Relaxed structures: PbS2

Biaxial strain was applied to PbS2 in the (100) plane. Positive strain is tensile. The atoms and the rest of the lattice relaxed, so that the only stress is the imposed one.

PbS2 (I4/mcm), relaxed in PBE (GPAW):
{"group": "I4/mcm", "cell": {"a": 6.175, "c": 7.616}, "sites": [["Pb", "4a", 0, 0, 0.25], ["S", "8h", 0.12, 0.38, 0]]}

PbS2 (I4/mcm), relaxed in SCAN (VASP):
{"group": "I4/mcm", "cell": {"a": 6.125, "c": 7.513}, "sites": [["Pb", "4a", 0, 0, 0.25], ["S", "8h", 0.1195, 0.3805, 0]]}

PbS2 (I4/mcm), -1% biaxial strain in the (100) plane, relaxed in r2SCAN (VASP):
{"group": "Ibam", "cell": {"a": 6.089, "b": 6.224, "c": 7.477}, "sites": [["Pb", "4a", 0, 0, 0.25], ["S", "8j", 0.1191, 0.3815, 0.5]]}

PbS2 (I4/mcm), -1% biaxial strain in the (100) plane, relaxed in PBEsol (VASP):
{"group": "Ibam", "cell": {"a": 6.009, "b": 6.145, "c": 7.387}, "sites": [["Pb", "4a", 0, 0, 0.25], ["S", "8j", 0.1207, 0.3795, 0.5]]}

PbS2 (I4/mcm), -1% biaxial strain in the (100) plane, relaxed in SCAN (VASP):
{"group": "Ibam", "cell": {"a": 6.063, "b": 6.196, "c": 7.438}, "sites": [["Pb", "4a", 0, 0, 0.25], ["S", "8j", 0.1193, 0.3808, 0.5]]}

PbS2 (I4/mcm), -1% biaxial strain in the (100) plane, relaxed in PBE (CP2K):
{"group": "Ibam", "cell": {"a": 6.125, "b": 6.264, "c": 7.623}, "sites": [["Pb", "4a", 0, 0, 0.25], ["S", "8j", 0.1202, 0.3806, 0.5]]}

PbS2 (I4/mcm), -0.5% biaxial strain in the (100) plane, relaxed in r2SCAN (VASP):
{"group": "Ibam", "cell": {"a": 6.119, "b": 6.187, "c": 7.515}, "sites": [["Pb", "4a", 0, 0, 0.25], ["S", "8j", 0.1191, 0.3813, 0.5]]}

PbS2 (I4/mcm), -0.5% biaxial strain in the (100) plane, relaxed in PBEsol (VASP):
{"group": "Ibam", "cell": {"a": 6.04, "b": 6.108, "c": 7.424}, "sites": [["Pb", "4a", 0, 0, 0.25], ["S", "8j", 0.1208, 0.3793, 0.5]]}

PbS2 (I4/mcm), -0.5% biaxial strain in the (100) plane, relaxed in SCAN (VASP):
{"group": "Ibam", "cell": {"a": 6.094, "b": 6.16, "c": 7.476}, "sites": [["Pb", "4a", 0, 0, 0.25], ["S", "8j", 0.1194, 0.3807, 0.5]]}

PbS2 (I4/mcm), -0.5% biaxial strain in the (100) plane, relaxed in PBE (CP2K):
{"group": "Ibam", "cell": {"a": 6.156, "b": 6.225, "c": 7.661}, "sites": [["Pb", "4a", 0, 0, 0.25], ["S", "8j", 0.1202, 0.3803, 0.5]]}

PbS2 (I4/mcm), +0.5% biaxial strain in the (100) plane, relaxed in r2SCAN (VASP):
{"group": "Ibam", "cell": {"a": 6.114, "b": 6.181, "c": 7.59}, "sites": [["Pb", "4a", 0, 0, 0.25], ["S", "8j", 0.1193, 0.3811, 0]]}

PbS2 (I4/mcm), +0.5% biaxial strain in the (100) plane, relaxed in PBEsol (VASP):
{"group": "Ibam", "cell": {"a": 6.032, "b": 6.1, "c": 7.499}, "sites": [["Pb", "4a", 0, 0, 0.25], ["S", "8j", 0.1211, 0.3791, 0]]}

PbS2 (I4/mcm), +0.5% biaxial strain in the (100) plane, relaxed in SCAN (VASP):
{"group": "Ibam", "cell": {"a": 6.089, "b": 6.155, "c": 7.551}, "sites": [["Pb", "4a", 0, 0, 0.25], ["S", "8j", 0.1197, 0.3805, 0]]}

PbS2 (I4/mcm), +0.5% biaxial strain in the (100) plane, relaxed in PBE (CP2K):
{"group": "Ibam", "cell": {"a": 6.149, "b": 6.218, "c": 7.738}, "sites": [["Pb", "4a", 0, 0, 0.25], ["S", "8j", 0.1204, 0.3801, 0]]}

PbS2 (I4/mcm), +1% biaxial strain in the (100) plane, relaxed in r2SCAN (VASP):
{"group": "Ibam", "cell": {"a": 6.078, "b": 6.212, "c": 7.628}, "sites": [["Pb", "4a", 0, 0, 0.25], ["S", "8j", 0.1197, 0.3812, 0]]}

PbS2 (I4/mcm), +1% biaxial strain in the (100) plane, relaxed in PBEsol (VASP):
{"group": "Ibam", "cell": {"a": 5.995, "b": 6.131, "c": 7.536}, "sites": [["Pb", "4a", 0, 0, 0.25], ["S", "8j", 0.1214, 0.3791, 0]]}

PbS2 (I4/mcm), +1% biaxial strain in the (100) plane, relaxed in PBE (GPAW):
{"group": "Ibam", "cell": {"a": 6.1, "b": 6.236, "c": 7.692}, "sites": [["Pb", "4a", 0, 0, 0.25], ["S", "8j", 0.1208, 0.3803, 0]]}

PbS2 (I4/mcm), +1% biaxial strain in the (100) plane, relaxed in SCAN (VASP):
{"group": "Ibam", "cell": {"a": 6.054, "b": 6.186, "c": 7.589}, "sites": [["Pb", "4a", 0, 0, 0.25], ["S", "8j", 0.1199, 0.3805, 0]]}

PbS2 (I4/mcm), +1% biaxial strain in the (100) plane, other dimensions held, relaxed in r2SCAN (VASP):
{"group": "Ibam", "cell": {"a": 6.15, "b": 6.212, "c": 7.628}, "sites": [["Pb", "4a", 0, 0, 0.25], ["S", "8j", 0.1189, 0.3816, 0]]}

PbS2 (I4/mcm), +1% biaxial strain in the (100) plane, other dimensions held, relaxed in PBEsol (VASP):
{"group": "Ibam", "cell": {"a": 6.07, "b": 6.131, "c": 7.536}, "sites": [["Pb", "4a", 0, 0, 0.25], ["S", "8j", 0.1206, 0.3796, 0]]}

PbS2 (I4/mcm), +1% biaxial strain in the (100) plane, other dimensions held, relaxed in SCAN (VASP):
{"group": "Ibam", "cell": {"a": 6.124, "b": 6.186, "c": 7.589}, "sites": [["Pb", "4a", 0, 0, 0.25], ["S", "8j", 0.1193, 0.3809, 0]]}

PbS2 (I4/mcm), +1% biaxial strain in the (100) plane, other dimensions held, relaxed in PBE (CP2K):
{"group": "Ibam", "cell": {"a": 6.187, "b": 6.249, "c": 7.777}, "sites": [["Pb", "4a", 0, 0, 0.25], ["S", "8j", 0.1199, 0.3806, 0]]}
